Relaxed structures: Ba2AuCu

Films of Ba2AuCu with (11-20) faces were cut to different thicknesses. Each has the bulk's composition, and bare surfaces. The in-plane lattice was held at the bulk's, and all atoms relaxed.

Ba2AuCu (R3m), relaxed in PBEsol (our DFT code):
{"group": "R3m", "cell": {"a": 4.548, "c": 24.143}, "sites": [["Au", "3a", 0, 0, 0.249], ["Ba", "3a", 0, 0, 0.8322], ["Ba", "3a", 0, 0, 0.9994], ["Cu", "3a", 0, 0, 0.5827]]}

Ba2AuCu (R3m), relaxed in r2SCAN+D4 (our DFT code):
{"group": "R3m", "cell": {"a": 4.6, "c": 24.732}, "sites": [["Au", "3a", 0, 0, 0.751], ["Ba", "3a", 0, 0, 0.0009], ["Ba", "3a", 0, 0, 0.1675], ["Cu", "3a", 0, 0, 0.4173]]}

Ba2AuCu (R3m), relaxed in LDA (SIESTA):
{"group": "R3m", "cell": {"a": 4.461, "c": 23.598}, "sites": [["Au", "3a", 0, 0, 0.2491], ["Ba", "3a", 0, 0, 0.0018], ["Ba", "3a", 0, 0, 0.8297], ["Cu", "3a", 0, 0, 0.5826]]}

The (11-20) surface of Ba2AuCu (R3m), 4.5 Å film, relaxed in r2SCAN (our DFT code):
8
Lattice="8.7244 0.0431 0 -2.4806 7.6019 0 0 0 15.2743" pbc="T T F"
Cu 6.371 0.577 6.512
Ba 3.529 2.552 6.553
Ba 7.426 3.907 6.572
Au 4.633 5.738 6.647
Au 5.874 1.937 8.627
Ba 8.666 0.106 8.702
Ba 2.289 6.353 8.721
Cu 5.131 4.378 8.763

The (11-20) surface of Ba2AuCu (R3m), 4.5 Å film, relaxed in PBEsol (our DFT code):
8
Lattice="8.4654 0 0 -2.4439 7.4896 0 0 0 15.2743" pbc="T T F"
Cu 6.174 0.554 6.522
Ba 3.402 2.482 6.575
Ba 7.204 3.8 6.594
Au 4.466 5.621 6.624
Ba 8.426 0.055 8.68
Au 5.688 1.876 8.65
Ba 2.18 6.227 8.699
Cu 4.952 4.299 8.752

The (11-20) surface of Ba2AuCu (R3m), 4.5 Å film, relaxed in r2SCAN+D4 (our DFT code):
8
Lattice="8.6617 0.0327 0 -2.4717 7.5745 0 0 0 15.2743" pbc="T T F"
Cu 6.324 0.574 6.508
Ba 3.495 2.528 6.543
Ba 7.376 3.888 6.564
Au 4.592 5.707 6.64
Au 5.827 1.92 8.634
Ba 8.612 0.101 8.71
Ba 2.259 6.315 8.731
Cu 5.088 4.361 8.766

The (11-20) surface of Ba2AuCu (R3m), 4.5 Å film, relaxed in LDA (SIESTA):
8
Lattice="8.2774 -0.0083 0 -2.397 7.3458 0 0 0 15.2743" pbc="T T F"
Cu 5.989 0.586 6.506
Au 4.394 5.509 6.513
Ba 3.287 2.45 6.68
Ba -1.185 3.657 6.678
Ba 2.088 6.123 8.594
Ba -2.384 7.329 8.596
Au 5.592 1.836 8.761
Cu 4.79 4.259 8.769

The (11-20) surface of Ba2AuCu (R3m), 6.8 Å film, relaxed in r2SCAN (our DFT code):
12
Lattice="8.7244 0.0431 0 -2.4806 7.6019 0 0 0 17.5485" pbc="T T F"
Ba 3.561 2.601 6.512
Ba 7.409 3.828 6.525
Cu 6.322 0.589 6.627
Au 4.664 5.77 6.622
Ba 0.017 0.036 8.774
Au 5.866 1.947 8.774
Cu 5.117 4.42 8.774
Ba 2.24 6.299 8.774
Cu 6.322 0.589 10.922
Au 4.664 5.77 10.927
Ba 3.561 2.601 11.037
Ba 7.409 3.828 11.023

The (11-20) surface of Ba2AuCu (R3m), 6.8 Å film, relaxed in PBEsol (our DFT code):
12
Lattice="8.4654 0 0 -2.4439 7.4896 0 0 0 17.5485" pbc="T T F"
Ba 3.425 2.529 6.548
Cu 6.138 0.561 6.626
Ba 7.187 3.74 6.561
Au 4.494 5.643 6.617
Ba 0.022 0.025 8.774
Au 5.683 1.883 8.774
Cu 4.937 4.333 8.774
Ba 2.143 6.184 8.774
Cu 6.138 0.561 10.922
Au 4.494 5.643 10.932
Ba 3.425 2.529 11.001
Ba 7.187 3.74 10.987

The (11-20) surface of Ba2AuCu (R3m), 6.8 Å film, relaxed in r2SCAN+D4 (our DFT code):
12
Lattice="8.6617 0.0327 0 -2.4717 7.5745 0 0 0 17.5485" pbc="T T F"
Ba 3.524 2.573 6.505
Ba 7.361 3.813 6.518
Cu 6.279 0.585 6.622
Au 4.62 5.739 6.619
Ba 0.028 0.043 8.774
Au 5.821 1.931 8.774
Cu 5.074 4.399 8.774
Ba 2.206 6.263 8.774
Cu 6.279 0.585 10.926
Au 4.62 5.739 10.929
Ba 3.524 2.573 11.044
Ba 7.361 3.813 11.03

The (11-20) surface of Ba2AuCu (R3m), 6.8 Å film, relaxed in LDA (SIESTA):
12
Lattice="8.2774 -0.0083 0 -2.397 7.3458 0 0 0 17.5485" pbc="T T F"
Cu 5.995 0.56 6.616
Ba 3.285 2.481 6.609
Ba 7.083 3.638 6.613
Au 4.396 5.528 6.616
Ba 0.069 0.019 8.774
Au 5.568 1.83 8.774
Cu 4.809 4.255 8.774
Ba 2.042 6.066 8.774
Cu 5.995 0.56 10.932
Ba 3.285 2.481 10.94
Ba 7.083 3.638 10.935
Au 4.396 5.528 10.932

The (11-20) surface of Ba2AuCu (R3m), 9.1 Å film, relaxed in r2SCAN (our DFT code):
16
Lattice="8.7244 0.0431 0 -2.4806 7.6019 0 0 0 19.8228" pbc="T T F"
Ba 3.567 2.586 6.477
Ba 7.403 3.837 6.49
Cu 6.344 0.602 6.59
Au 4.657 5.74 6.615
Ba 8.709 0.054 8.748
Au 5.882 1.956 8.749
Ba 2.266 6.335 8.745
Cu 5.09 4.435 8.815
Cu 6.331 0.634 11.008
Ba 3.507 2.534 11.078
Ba 7.469 3.855 11.075
Au 4.641 5.757 11.074
Au 5.897 1.939 13.207
Cu 5.104 4.403 13.232
Ba 2.327 6.387 13.346
Ba 6.163 7.638 13.333

The (11-20) surface of Ba2AuCu (R3m), 9.1 Å film, relaxed in PBEsol (our DFT code):
16
Lattice="8.4654 0 0 -2.4439 7.4896 0 0 0 19.8228" pbc="T T F"
Ba 3.425 2.518 6.534
Ba 7.187 3.746 6.546
Cu 6.155 0.571 6.606
Au 4.488 5.617 6.626
Ba 0 0.009 8.756
Au 5.698 1.891 8.761
Cu 4.917 4.346 8.821
Ba 2.157 6.217 8.754
Cu 6.139 0.601 11.002
Ba 3.378 2.472 11.069
Ba -1.222 3.753 11.067
Au 4.477 5.636 11.062
Au 5.71 1.872 13.196
Cu 4.933 4.315 13.217
Ba 8.409 0.002 13.277
Ba 2.203 6.263 13.289

The (11-20) surface of Ba2AuCu (R3m), 9.1 Å film, relaxed in r2SCAN+D4 (our DFT code):
16
Lattice="8.6617 0.0327 0 -2.4717 7.5745 0 0 0 19.8228" pbc="T T F"
Ba 3.528 2.564 6.474
Ba 7.357 3.818 6.487
Cu 6.299 0.596 6.588
Au 4.614 5.711 6.614
Ba -0.003 0.016 8.75
Ba 2.231 6.302 8.747
Au 5.836 1.94 8.751
Cu 5.049 4.414 8.814
Cu 6.285 0.627 11.008
Ba 3.467 2.514 11.076
Ba -1.239 3.803 11.073
Au 4.601 5.727 11.072
Au 5.85 1.924 13.209
Cu 5.063 4.383 13.235
Ba 2.292 6.351 13.349
Ba 6.121 7.606 13.335

The (11-20) surface of Ba2AuCu (R3m), 9.1 Å film, relaxed in LDA (SIESTA):
16
Lattice="8.2774 -0.0083 0 -2.397 7.3458 0 0 0 19.8228" pbc="T T F"
Cu 6.005 0.572 6.627
Ba 3.289 2.46 6.628
Ba -1.193 3.66 6.633
Au 4.388 5.508 6.639
Ba 0.051 0.016 8.769
Au 5.576 1.84 8.798
Cu 4.802 4.262 8.823
Ba 2.049 6.085 8.765
Cu 6.001 0.59 11
Au 4.378 5.513 11.025
Ba 3.248 2.412 11.058
Ba -1.147 3.689 11.054
Au 5.587 1.835 13.184
Cu 4.806 4.245 13.196
Ba 2.091 6.133 13.194
Ba -2.391 7.333 13.19

The (11-20) surface of Ba2AuCu (R3m), 11.4 Å film, relaxed in r2SCAN (our DFT code):
20
Lattice="8.7244 0.0431 0 -2.4806 7.6019 0 0 0 22.097" pbc="T T F"
Cu 6.34 0.606 6.535
Ba 3.564 2.586 6.456
Ba 7.405 3.832 6.466
Au 4.655 5.74 6.559
Ba 8.699 0.056 8.714
Au 5.882 1.929 8.729
Ba 2.278 6.335 8.715
Cu 5.1 4.446 8.77
Cu 6.312 0.667 11.049
Ba 3.55 2.567 11.049
Ba 7.428 3.819 11.049
Au 4.659 5.753 11.049
Cu 5.1 4.446 13.327
Ba 8.699 0.056 13.383
Au 5.882 1.929 13.368
Ba 2.278 6.335 13.382
Au 4.655 5.74 15.538
Cu 6.34 0.606 15.562
Ba 3.564 2.586 15.641
Ba 7.405 3.832 15.631

The (11-20) surface of Ba2AuCu (R3m), 11.4 Å film, relaxed in PBEsol (our DFT code):
20
Lattice="8.4654 0 0 -2.4439 7.4896 0 0 0 22.097" pbc="T T F"
Ba 3.425 2.519 6.526
Ba 7.187 3.742 6.535
Cu 6.15 0.572 6.576
Au 4.486 5.618 6.595
Ba 8.457 0.013 8.742
Ba 2.165 6.213 8.745
Au 5.699 1.867 8.759
Cu 4.925 4.352 8.797
Cu 6.123 0.628 11.049
Ba 3.408 2.5 11.049
Ba 7.216 3.728 11.049
Au 4.494 5.635 11.049
Au 5.699 1.867 13.338
Cu 4.925 4.352 13.3
Ba 8.457 0.013 13.355
Ba 2.165 6.213 13.352
Cu 6.15 0.572 15.521
Au 4.486 5.618 15.502
Ba 3.425 2.519 15.571
Ba 7.187 3.742 15.562

The (11-20) surface of Ba2AuCu (R3m), 11.4 Å film, relaxed in r2SCAN+D4 (our DFT code):
20
Lattice="8.6617 0.0327 0 -2.4717 7.5745 0 0 0 22.097" pbc="T T F"
Cu 6.294 0.6 6.538
Ba 3.526 2.564 6.456
Ba 7.358 3.813 6.466
Au 4.614 5.711 6.561
Ba 8.649 0.05 8.719
Au 5.838 1.914 8.734
Ba 2.242 6.301 8.721
Cu 5.058 4.424 8.774
Cu 6.267 0.658 11.049
Ba 3.507 2.546 11.049
Ba 7.385 3.802 11.049
Au 4.618 5.723 11.049
Cu 5.058 4.424 13.323
Ba 8.649 0.05 13.378
Au 5.838 1.914 13.363
Ba 2.242 6.301 13.376
Au 4.614 5.711 15.536
Cu 6.294 0.6 15.559
Ba 3.526 2.564 15.641
Ba 7.358 3.813 15.631

The (11-20) surface of Ba2AuCu (R3m), 11.4 Å film, relaxed in LDA (SIESTA):
20
Lattice="8.2774 -0.0083 0 -2.397 7.3458 0 0 0 22.097" pbc="T T F"
Cu 6.005 0.573 6.623
Ba 3.294 2.462 6.637
Ba -1.193 3.656 6.645
Au 4.39 5.51 6.641
Ba 0.043 0.021 8.792
Au 5.575 1.822 8.812
Cu 4.804 4.269 8.832
Ba 2.058 6.077 8.786
Cu 5.99 0.605 11.049
Ba 3.262 2.429 11.049
Ba -1.168 3.679 11.049
Au 4.383 5.516 11.049
Ba 0.043 0.021 13.305
Au 5.575 1.822 13.285
Cu 4.804 4.269 13.265
Ba 2.058 6.077 13.311
Cu 6.005 0.573 15.474
Ba 3.294 2.462 15.46
Ba -1.193 3.656 15.452
Au 4.39 5.51 15.456
